Magnetic moments of CsKCoF5 (Cmcm)

The starting structure is that of Cs2SbF5 (Cmcm), with Sb replaced by Co, and the Cs on one of its sites replaced by K.

Method
VASP relaxed the atoms and the lattice in PBE+U, with PBE PAW potentials (F, K_sv, Co, Cs_sv), a 520 eV cutoff, Gaussian smearing of 0.05 eV, U = 3.32 eV on Co d and 4×4×3 k-points along the computed cell's own vectors. r2SCAN was run once at that geometry, with no U, from the same starting spins. The spins are collinear and spin–orbit coupling is left out, so no moment has an orbital part. An atom's moment is the part within a sphere round it, so the atoms' moments needn't add up to the cell's. In a test, such moments on V to Ni lay typically 0.2 to 0.4 μB from measured ordered moments. In a test, a search of spin orders like the one below ended with antiparallel spins for three in four known antiferromagnets, and with parallel ones for seven in eight ferromagnets.

Computing times, on virtual CPUs of a shared server
Method | k-points | Work | Runs | Total CPU time
PBE+U (VASP) | 4×4×3 | 1 cell of 16 atoms, relaxed | 13 | 5.2 h
r2SCAN (VASP) | 4×4×3 | 1 cell of 16 atoms, fixed geometry | 1 | 90 min
A total includes any relaxation, mostly from another method's geometry, and further runs for band edges, spin states, other properties or references, whose cells and meshes can differ.

A machine-learned potential finds that the relaxed structure, once disturbed, distorts and gains about 30 meV per atom or more. The atoms moved far, or the cell changed much in shape, as it relaxed. So its bonds may not be those of the starting structure. The PBE+U formation energy is against the pure elements, each relaxed by the same method but with no U on Co. It includes the fitted corrections of Wang et al. (2021) that the Materials Project uses: −0.462 eV for each F and −1.638 eV for each Co. In a test on known compounds, such values lay typically 0.05 eV per atom from measured enthalpies, and over 0.18 in one case of ten. It doesn't show whether the crystal is stable against other compounds.

Structure
The crystal is orthorhombic (Cmcm). Its 16-atom cell in fractional coordinates:
a, b, c = 8.124, 8.124, 6.924 Å; α, β, γ = 90°, 90°, 135.85°
F 0.0941 0.3392 0.0601
F 0.9059 0.6608 0.9399
F 0.9059 0.6608 0.5601
F 0.6608 0.9059 0.4399
F 0.0941 0.3392 0.4399
F 0.3392 0.0941 0.5601
F 0.3392 0.0941 0.9399
F 0.6608 0.9059 0.0601
F 0.7339 0.2661 0.25
F 0.2661 0.7339 0.75
K 0.2435 0.7565 0.25
K 0.7565 0.2435 0.75
Co 0.8531 0.1469 0.25
Co 0.1469 0.8531 0.75
Cs 0.5395 0.4605 0.25
Cs 0.4605 0.5395 0.75

Spin moments in μB, in the same order of atoms:
PBE+U: 0.12 −0.12 −0.12 0.12 0.12 −0.12 −0.12 0.12 0.20 −0.20 0.00 0.00 3.20 −3.20 0.00 0.00
r2SCAN: 0.13 −0.13 −0.13 0.13 0.13 −0.13 −0.13 0.13 0.23 −0.23 0.00 0.00 3.16 −3.16 0.00 0.00

Results
Net spin moment of the 16-atom cell: PBE+U gives 0.00 μB, r2SCAN gives 0.00 μB
Formation energy: PBE+U gives −2.633 eV/atom
Volume: PBE+U gives 19.90 Å³ per atom

In PBE+U the state given has antiparallel spins that cancel, and a gap at the computed k-points. Its spins started with sizes of 4 μB on Co. The crystal was first relaxed from a start with parallel spins, and one other pattern of signs was then tried at that geometry. That lay 1 meV per atom of Co below the first state, so it was relaxed in its turn and is the one given. The first had parallel spins, with a net moment of 8.00 μB for this cell. So small a difference leaves the true order open. The same was done from low starting moments on Co, which ended 9 meV per atom higher, with up to 1.9 μB on Co. The relaxation kept the symmetry of the atoms and their starting spins. Any distortions of under 0.02 Å were then averaged out.